Relaxed structures: ScInN2

In ScInN2, one In atom in 9 (site 1 of 3) was replaced by Ti, Ge or Pb. All runs used one cell of 36 atoms, in which the atoms and the lattice relaxed.

ScInN2 (P3m1), relaxed in PBEsol (VASP):
{"group": "P3m1", "cell": {"a": 3.242, "c": 15.66}, "sites": [["In", "1b", "1/3", "2/3", 0.3362], ["In", "1c", "2/3", "1/3", 0.1628], ["In", "1c", "2/3", "1/3", 0.668], ["N", "1a", 0, 0, 0.2495], ["N", "1a", 0, 0, 0.7551], ["N", "1b", "1/3", "2/3", 0.0759], ["N", "1b", "1/3", "2/3", 0.5807], ["N", "1c", "2/3", "1/3", 0.4233], ["N", "1c", "2/3", "1/3", 0.9155], ["Sc", "1a", 0, 0, 0.502], ["Sc", "1a", 0, 0, 0.9974], ["Sc", "1b", "1/3", "2/3", 0.8335]]}

Ti substituting for In (site 1 of 3) in ScInN2 (P3m1), 1 in 9, spin-polarized, relaxed in PBEsol (VASP):
{"group": "P31m", "cell": {"a": 5.585, "c": 15.623}, "sites": [["In", "1a", 0, 0, 0.3319], ["In", "2b", "1/3", "2/3", 0.3318], ["In", "2b", "1/3", "2/3", 0.8345], ["In", "3c", 0, 0.3323, 0.6655], ["N", "1a", 0, 0, 0.0834], ["N", "1a", 0, 0, 0.5776], ["N", "2b", "1/3", "2/3", 0.0817], ["N", "2b", "1/3", "2/3", 0.5791], ["N", "3c", 0, 0.3073, 0.9174], ["N", "3c", 0, 0.3334, 0.4202], ["N", "3c", 0, 0.6665, 0.2448], ["N", "3c", 0, 0.6779, 0.7537], ["Sc", "3c", 0, 0.3325, 0.1654], ["Sc", "3c", 0, 0.6653, 0.0028], ["Sc", "3c", 0, 0.667, 0.4987], ["Ti", "1a", 0, 0, 0.8472]]}

Ge substituting for In (site 1 of 3) in ScInN2 (P3m1), 1 in 9, spin-polarized, relaxed in PBEsol (VASP):
{"group": "P31m", "cell": {"a": 5.585, "c": 15.626}, "sites": [["Ge", "1a", 0, 0, 0.8393], ["In", "1a", 0, 0, 0.3311], ["In", "2b", "1/3", "2/3", 0.3313], ["In", "2b", "1/3", "2/3", 0.8371], ["In", "3c", 0, 0.3307, 0.6651], ["N", "1a", 0, 0, 0.0829], ["N", "1a", 0, 0, 0.5772], ["N", "2b", "1/3", "2/3", 0.0814], ["N", "2b", "1/3", "2/3", 0.5805], ["N", "3c", 0, 0.3087, 0.9167], ["N", "3c", 0, 0.3337, 0.4209], ["N", "3c", 0, 0.6663, 0.2452], ["N", "3c", 0, 0.6873, 0.756], ["Sc", "3c", 0, 0.3334, 0.1648], ["Sc", "3c", 0, 0.6678, 0.4982], ["Sc", "3c", 0, 0.6694, 0.0026]]}

Pb substituting for In (site 1 of 3) in ScInN2 (P3m1), 1 in 9, spin-polarized, relaxed in PBEsol (VASP):
{"group": "P31m", "cell": {"a": 5.637, "c": 15.769}, "sites": [["In", "1a", 0, 0, 0.3318], ["In", "2b", "1/3", "2/3", 0.3318], ["In", "2b", "1/3", "2/3", 0.8373], ["In", "3c", 0, 0.3329, 0.6608], ["N", "1a", 0, 0, 0.0865], ["N", "1a", 0, 0, 0.5775], ["N", "2b", "1/3", "2/3", 0.0868], ["N", "2b", "1/3", "2/3", 0.5736], ["N", "3c", 0, 0.3329, 0.4188], ["N", "3c", 0, 0.3391, 0.9278], ["N", "3c", 0, 0.6479, 0.7471], ["N", "3c", 0, 0.6665, 0.2459], ["Pb", "1a", 0, 0, 0.8355], ["Sc", "3c", 0, 0.3337, 0.1678], ["Sc", "3c", 0, 0.6645, 0.4963], ["Sc", "3c", 0, 0.6668, 0.0055]]}
